Relaxed structures: V3Al

One point defect at a time was put into V3Al: Al vacancy; V vacancy (next to 14 V); V vacancy (next to 4 Al and 10 V). The perfect cell has 36 atoms. Its lattice was held, and the atoms relaxed.

V3Al (Cmmm), relaxed in r2SCAN:
{"group": "Cmmm", "cell": {"a": 3.069, "b": 4.237, "c": 8.428}, "sites": [["Al", "2d", 0, 0, 0.5], ["V", "2a", 0, 0, 0], ["V", "4l", 0, 0.5, 0.2415]]}

V3Al (Cmmm), relaxed in PBEsol:
{"group": "Cmmm", "cell": {"a": 3.038, "b": 4.248, "c": 8.345}, "sites": [["Al", "2d", 0, 0, 0.5], ["V", "2a", 0, 0, 0], ["V", "4l", 0, 0.5, 0.2396]]}

A neutral Al vacancy in V3Al (Cmmm), 36-atom cell, relaxed in r2SCAN:
{"group": "Cmmm", "cell": {"a": 9.206, "b": 12.71, "c": 8.428}, "sites": [["Al", "4h", 0.1693, 0.5, 0.5], ["Al", "4j", 0, 0.3343, 0.5], ["Al", "8q", 0.1505, 0.1589, 0.5], ["V", "2a", 0, 0, 0], ["V", "4g", 0.17, 0.5, 0], ["V", "4i", 0, 0.3355, 0], ["V", "4l", 0, 0.5, 0.2426], ["V", "8n", 0, 0.1772, 0.2302], ["V", "8o", 0.1544, 0, 0.247], ["V", "8p", 0.1696, 0.1668, 0], ["V", "16r", 0.1742, 0.3375, 0.2454]]}

A neutral Al vacancy in V3Al (Cmmm), 36-atom cell, relaxed in PBEsol:
{"group": "Cmmm", "cell": {"a": 9.114, "b": 12.745, "c": 8.345}, "sites": [["Al", "4h", 0.166, 0.5, 0.5], ["Al", "4j", 0, 0.3321, 0.5], ["Al", "8q", 0.1514, 0.1567, 0.5], ["V", "2a", 0, 0, 0], ["V", "4g", 0.1692, 0.5, 0], ["V", "4i", 0, 0.3351, 0], ["V", "4l", 0, 0.5, 0.2395], ["V", "8n", 0, 0.1752, 0.2298], ["V", "8o", 0.156, 0, 0.2447], ["V", "8p", 0.1695, 0.1669, 0], ["V", "16r", 0.1731, 0.3367, 0.2429]]}

A neutral V vacancy (next to 14 V) in V3Al (Cmmm), 36-atom cell, relaxed in r2SCAN:
{"group": "Cmmm", "cell": {"a": 9.206, "b": 12.71, "c": 8.428}, "sites": [["Al", "2d", 0, 0, 0.5], ["Al", "4h", 0.1785, 0.5, 0.5], ["Al", "4j", 0, 0.3389, 0.5], ["Al", "8q", 0.1647, 0.1696, 0.5], ["V", "4g", 0.1572, 0.5, 0], ["V", "4i", 0, 0.331, 0], ["V", "4l", 0, 0.5, 0.2465], ["V", "8n", 0, 0.1724, 0.2457], ["V", "8o", 0.1587, 0, 0.2243], ["V", "8p", 0.1608, 0.1613, 0], ["V", "16r", 0.1686, 0.3337, 0.2412]]}

A neutral V vacancy (next to 14 V) in V3Al (Cmmm), 36-atom cell, relaxed in PBEsol:
{"group": "Cmmm", "cell": {"a": 9.114, "b": 12.745, "c": 8.345}, "sites": [["Al", "2d", 0, 0, 0.5], ["Al", "4h", 0.1815, 0.5, 0.5], ["Al", "4j", 0, 0.3408, 0.5], ["Al", "8q", 0.1633, 0.1706, 0.5], ["V", "4g", 0.1581, 0.5, 0], ["V", "4i", 0, 0.3316, 0], ["V", "4l", 0, 0.5, 0.2454], ["V", "8n", 0, 0.172, 0.2427], ["V", "8o", 0.1574, 0, 0.22], ["V", "8p", 0.1622, 0.1628, 0], ["V", "16r", 0.1684, 0.3335, 0.2397]]}

A neutral V vacancy (next to 4 Al and 10 V) in V3Al (Cmmm), 36-atom cell, relaxed in r2SCAN:
{"group": "Cmm2", "cell": {"a": 9.206, "b": 12.71, "c": 8.428}, "sites": [["Al", "2b", 0, 0.5, 0.4921], ["Al", "4d", 0.152, 0, 0.5151], ["Al", "4e", 0, 0.1768, 0.4943], ["Al", "8f", 0.1747, 0.3384, 0.502], ["V", "2a", 0, 0, 0.2413], ["V", "2b", 0, 0.5, 0.9999], ["V", "4d", 0.1563, 0.5, 0.7538], ["V", "4d", 0.1624, 0, 0.9907], ["V", "4d", 0.1718, 0.5, 0.243], ["V", "4e", 0, 0.1704, 0.0049], ["V", "4e", 0, 0.3299, 0.7528], ["V", "4e", 0, 0.3367, 0.2452], ["V", "8f", 0.1606, 0.1617, 0.7648], ["V", "8f", 0.167, 0.1656, 0.2382], ["V", "8f", 0.1673, 0.3348, 0.9967]]}

A neutral V vacancy (next to 4 Al and 10 V) in V3Al (Cmmm), 36-atom cell, relaxed in PBEsol:
{"group": "Cmm2", "cell": {"a": 9.114, "b": 12.745, "c": 8.345}, "sites": [["Al", "2b", 0, 0.5, 0.4913], ["Al", "4d", 0.1508, 0, 0.5185], ["Al", "4e", 0, 0.1771, 0.4944], ["Al", "8f", 0.1747, 0.3388, 0.501], ["V", "2a", 0, 0, 0.2393], ["V", "2b", 0, 0.5, 0.0001], ["V", "4d", 0.1561, 0.5, 0.7565], ["V", "4d", 0.1637, 0, 0.9922], ["V", "4d", 0.1731, 0.5, 0.2411], ["V", "4e", 0, 0.1697, 0.0045], ["V", "4e", 0, 0.3299, 0.7547], ["V", "4e", 0, 0.3363, 0.2431], ["V", "8f", 0.1627, 0.1635, 0.766], ["V", "8f", 0.1665, 0.1656, 0.2358], ["V", "8f", 0.1671, 0.3345, 0.9969]]}
